Relaxed structures from a DFT study of interstitial Zn in SiC (F-43m)

They can include metastable forms and reference structures, such as a clean host or a free molecule. Learned potentials proposed many of the starting structures, and made any amorphous part.

A periodic cell (C36Si36Zn, charge +1, net moment 1 μB), relaxed in DD-RSH-CAM:
73
Lattice="0 -4.3567 8.7134 8.7134 0 4.3567 -4.3567 8.7134 0" pbc="T T T"
Si 0 0.004 0.004
C 1.093 1.083 1.087
C -1.092 3.263 1.084
Si 2.208 -0.002 2.139
Si -2.17 4.39 2.132
Si 0.013 2.183 2.163
Si 0.011 6.533 2.171
C 1.166 -1.173 3.184
C -1.09 1.086 3.249
C 3.252 1.066 3.27
C 1.091 3.263 3.258
C -1.075 5.429 3.253
C 3.266 5.444 3.265
C 1.089 7.623 3.265
Si 0.149 -0.144 4.217
Si 2.175 2.18 4.339
Si 0.02 4.361 4.342
Si 4.354 -0.011 4.357
Si 6.54 2.136 4.396
Si 4.317 4.36 4.378
Si -2.14 6.496 4.359
Si 2.176 6.536 4.354
C 3.265 -1.097 5.442
Zn -1.093 1.087 5.442
C 1.101 1.084 5.445
C -1.088 3.283 5.442
C 3.234 3.268 5.444
C -3.265 5.447 5.44
C 1.087 5.447 5.443
C 5.443 5.444 5.41
C 3.266 7.623 5.441
C 5.434 1.072 5.46
Si 0.011 -2.189 6.548
Si 2.187 -0.015 6.542
Si 6.521 -0.019 6.529
Si 4.316 2.169 6.5
Si -2.186 4.37 6.544
Si 2.198 4.398 6.528
Si -0.003 6.531 6.531
Si 4.352 6.511 6.49
Si 0.148 2.319 6.673
C 5.365 3.349 7.538
C 1.093 -1.093 7.626
C 5.438 -1.092 7.626
C -1.087 1.086 7.637
C 3.265 1.092 7.626
C -3.264 3.274 7.624
C -1.085 5.444 7.626
C 3.266 5.477 7.62
C 1.168 3.347 7.704
Si 6.388 2.324 8.57
Si 2.182 -2.182 8.717
Si 6.518 -2.177 8.711
Si 0.017 -0.009 8.723
Si 4.346 -0.011 8.708
Si -2.183 2.195 8.711
Si 0.002 4.395 8.746
Si 4.326 4.399 8.721
Si 2.215 2.174 8.753
C 5.45 -3.254 9.822
C 3.268 -1.094 9.807
C 7.626 -1.105 9.805
C 1.096 1.089 9.799
C 5.431 1.088 9.803
C -1.07 3.263 9.786
C 3.284 3.278 9.815
Si 4.321 -2.211 10.892
Si 2.182 0.002 10.886
Si 4.355 2.191 10.908
Si 2.18 4.361 10.9
Si 6.39 -0.143 11.035
C 7.624 -3.268 11.987
C 5.368 -1.173 12.063
